Relaxed structures: LiMgBN2

In LiMgBN2, a fraction x of the Li atoms was replaced by Na. Every composition used one cell of 10 atoms with 2 of these sites, and the atoms and the lattice relaxed.

LiMgBN2 (I-4m2), relaxed in BLYP (VASP):
{"group": "I-4m2", "cell": {"a": 3.815, "c": 8.951}, "sites": [["B", "2d", 0, 0.5, 0.75], ["Li", "2a", 0, 0, 0], ["Mg", "2b", 0, 0, 0.5], ["N", "4f", 0, 0.5, 0.6001]]}

NaLiMg2B2N4 (C222), relaxed in PBEsol (our DFT code):
{"group": "C222", "cell": {"a": 5.552, "b": 8.821, "c": 5.552}, "sites": [["B", "4k", 0.25, 0.25, 0.2646], ["Li", "2c", 0, 0.5, 0.5], ["Mg", "2b", 0, 0.5, 0], ["Mg", "2d", 0, 0, 0.5], ["N", "8l", 0.2356, 0.4022, 0.2646], ["Na", "2a", 0, 0, 0]]}

NaLiMg2B2N4 (C222), relaxed in BLYP (VASP):
{"group": "C222", "cell": {"a": 5.605, "b": 8.953, "c": 5.605}, "sites": [["B", "4k", 0.25, 0.25, 0.2641], ["Li", "2c", 0, 0.5, 0.5], ["Mg", "2b", 0, 0.5, 0], ["Mg", "2d", 0, 0, 0.5], ["N", "8l", 0.236, 0.3998, 0.2643], ["Na", "2a", 0, 0, 0]]}

NaMgBN2 (I-4m2), relaxed in BLYP (VASP):
{"group": "I-4m2", "cell": {"a": 4.129, "c": 9.0}, "sites": [["B", "2d", 0, 0.5, 0.75], ["Mg", "2b", 0, 0, 0.5], ["N", "4f", 0, 0.5, 0.6005], ["Na", "2a", 0, 0, 0]]}
